Relaxed structures: K3TaNb2O9

Biaxial strain was applied to K3TaNb2O9 in the (100) plane. Positive strain is tensile. The atoms and the rest of the lattice relaxed, so that the only stress is the imposed one.

K3TaNb2O9 (Amm2), +1.5% biaxial strain in the (100) plane, relaxed in r2SCAN (VASP):
{"group": "Amm2", "cell": {"a": 3.949, "b": 17.328, "c": 5.791}, "sites": [["K", "2b", 0.5, 0, 0.8193], ["K", "4e", 0.5, 0.1672, 0.3237], ["Nb", "4d", 0, 0.166, 0.8379], ["O", "2b", 0.5, 0, 0.2962], ["O", "4d", 0, 0.0816, 0.5511], ["O", "4d", 0, 0.0845, 0.0522], ["O", "4d", 0, 0.2473, 0.0506], ["O", "4e", 0.5, 0.1665, 0.7976], ["Ta", "2a", 0, 0, 0.3345]]}

K3TaNb2O9 (Amm2), +1.5% biaxial strain in the (100) plane, relaxed in PBEsol (VASP):
{"group": "Amm2", "cell": {"a": 3.946, "b": 17.246, "c": 5.757}, "sites": [["K", "2b", 0.5, 0, 0.8186], ["K", "4e", 0.5, 0.1673, 0.3229], ["Nb", "4d", 0, 0.1661, 0.8352], ["O", "2b", 0.5, 0, 0.2969], ["O", "4d", 0, 0.0822, 0.5526], ["O", "4d", 0, 0.0842, 0.0532], ["O", "4d", 0, 0.2479, 0.0518], ["O", "4e", 0.5, 0.1666, 0.7985], ["Ta", "2a", 0, 0, 0.332]]}

K3TaNb2O9 (Amm2), +3% biaxial strain in the (100) plane, relaxed in r2SCAN (VASP):
{"group": "Amm2", "cell": {"a": 3.919, "b": 17.584, "c": 5.877}, "sites": [["K", "2b", 0.5, 0, 0.8219], ["K", "4e", 0.5, 0.1673, 0.3272], ["Nb", "4d", 0, 0.1656, 0.8431], ["O", "2b", 0.5, 0, 0.2909], ["O", "4d", 0, 0.0804, 0.5494], ["O", "4d", 0, 0.0854, 0.0509], ["O", "4d", 0, 0.2458, 0.0488], ["O", "4e", 0.5, 0.1663, 0.7927], ["Ta", "2a", 0, 0, 0.339]]}

K3TaNb2O9 (Amm2), +3% biaxial strain in the (100) plane, relaxed in PBEsol (VASP):
{"group": "Amm2", "cell": {"a": 3.916, "b": 17.501, "c": 5.842}, "sites": [["K", "2b", 0.5, 0, 0.8213], ["K", "4e", 0.5, 0.1674, 0.3267], ["Nb", "4d", 0, 0.1658, 0.8409], ["O", "2b", 0.5, 0, 0.2911], ["O", "4d", 0, 0.0809, 0.5507], ["O", "4d", 0, 0.0851, 0.0518], ["O", "4d", 0, 0.2464, 0.0498], ["O", "4e", 0.5, 0.1664, 0.7934], ["Ta", "2a", 0, 0, 0.3369]]}

K3TaNb2O9 (Amm2), +4.5% biaxial strain in the (100) plane, relaxed in r2SCAN (VASP):
{"group": "Amm2", "cell": {"a": 3.888, "b": 17.84, "c": 5.962}, "sites": [["K", "2b", 0.5, 0, 0.8247], ["K", "4e", 0.5, 0.1675, 0.3307], ["Nb", "4d", 0, 0.1652, 0.8475], ["O", "2b", 0.5, 0, 0.286], ["O", "4d", 0, 0.0792, 0.5479], ["O", "4d", 0, 0.0863, 0.05], ["O", "4d", 0, 0.2443, 0.0471], ["O", "4e", 0.5, 0.166, 0.7879], ["Ta", "2a", 0, 0, 0.3429]]}

K3TaNb2O9 (Amm2), +4.5% biaxial strain in the (100) plane, relaxed in PBEsol (VASP):
{"group": "Amm2", "cell": {"a": 3.884, "b": 17.756, "c": 5.928}, "sites": [["K", "2b", 0.5, 0, 0.8241], ["K", "4e", 0.5, 0.1676, 0.3304], ["Nb", "4d", 0, 0.1653, 0.8458], ["O", "2b", 0.5, 0, 0.2858], ["O", "4d", 0, 0.0797, 0.549], ["O", "4d", 0, 0.0859, 0.0508], ["O", "4d", 0, 0.2448, 0.048], ["O", "4e", 0.5, 0.1661, 0.7884], ["Ta", "2a", 0, 0, 0.3411]]}

K3TaNb2O9 (Amm2), +4.5% biaxial strain in the (100) plane, other dimensions held, relaxed in r2SCAN (VASP):
{"group": "Amm2", "cell": {"a": 3.978, "b": 17.84, "c": 5.962}, "sites": [["K", "2b", 0.5, 0, 0.8234], ["K", "4e", 0.5, 0.1676, 0.33], ["Nb", "4d", 0, 0.165, 0.8459], ["O", "2b", 0.5, 0, 0.2929], ["O", "4d", 0, 0.0794, 0.5459], ["O", "4d", 0, 0.0859, 0.0484], ["O", "4d", 0, 0.2443, 0.0446], ["O", "4e", 0.5, 0.1656, 0.7945], ["Ta", "2a", 0, 0, 0.3412]]}

K3TaNb2O9 (Amm2), +4.5% biaxial strain in the (100) plane, other dimensions held, relaxed in PBEsol (VASP):
{"group": "Amm2", "cell": {"a": 3.975, "b": 17.756, "c": 5.928}, "sites": [["K", "2b", 0.5, 0, 0.8228], ["K", "4e", 0.5, 0.1676, 0.3297], ["Nb", "4d", 0, 0.1651, 0.844], ["O", "2b", 0.5, 0, 0.2931], ["O", "4d", 0, 0.08, 0.547], ["O", "4d", 0, 0.0855, 0.049], ["O", "4d", 0, 0.2448, 0.0455], ["O", "4e", 0.5, 0.1657, 0.7952], ["Ta", "2a", 0, 0, 0.3391]]}
